Relaxed structures: CsCdCl3

Biaxial strain was applied to CsCdCl3 in the (001) plane. Positive strain is tensile. The atoms and the rest of the lattice relaxed, so that the only stress is the imposed one.

CsCdCl3 (Pm-3m), relaxed in PBE (ABINIT):
{"group": "Pm-3m", "cell": {"a": 5.325}, "sites": [["Cd", "1b", 0.5, 0.5, 0.5], ["Cl", "3c", 0, 0.5, 0.5], ["Cs", "1a", 0, 0, 0]]}

CsCdCl3 (Pm-3m), -3% biaxial strain in the (001) plane, relaxed in PBE (ABINIT):
{"group": "P4/mmm", "cell": {"a": 5.165, "c": 5.452}, "sites": [["Cd", "1d", 0.5, 0.5, 0.5], ["Cl", "1c", 0.5, 0.5, 0], ["Cl", "2e", 0, 0.5, 0.5], ["Cs", "1a", 0, 0, 0]]}

CsCdCl3 (Pm-3m), -1.5% biaxial strain in the (001) plane, relaxed in PBE (ABINIT):
{"group": "P4/mmm", "cell": {"a": 5.245, "c": 5.385}, "sites": [["Cd", "1d", 0.5, 0.5, 0.5], ["Cl", "1c", 0.5, 0.5, 0], ["Cl", "2e", 0, 0.5, 0.5], ["Cs", "1a", 0, 0, 0]]}

CsCdCl3 (Pm-3m), +1.5% biaxial strain in the (001) plane, relaxed in PBE (ABINIT):
{"group": "P4/mmm", "cell": {"a": 5.405, "c": 5.27}, "sites": [["Cd", "1d", 0.5, 0.5, 0.5], ["Cl", "1c", 0.5, 0.5, 0], ["Cl", "2e", 0, 0.5, 0.5], ["Cs", "1a", 0, 0, 0]]}

CsCdCl3 (Pm-3m), +3% biaxial strain in the (001) plane, relaxed in PBE (ABINIT):
{"group": "P4/mmm", "cell": {"a": 5.484, "c": 5.219}, "sites": [["Cd", "1d", 0.5, 0.5, 0.5], ["Cl", "1c", 0.5, 0.5, 0], ["Cl", "2e", 0, 0.5, 0.5], ["Cs", "1a", 0, 0, 0]]}

CsCdCl3 (Pm-3m), +3% biaxial strain in the (001) plane, other dimensions held, relaxed in PBE (ABINIT):
{"group": "P4/mmm", "cell": {"a": 5.484, "c": 5.325}, "sites": [["Cd", "1d", 0.5, 0.5, 0.5], ["Cl", "1c", 0.5, 0.5, 0], ["Cl", "2e", 0, 0.5, 0.5], ["Cs", "1a", 0, 0, 0]]}
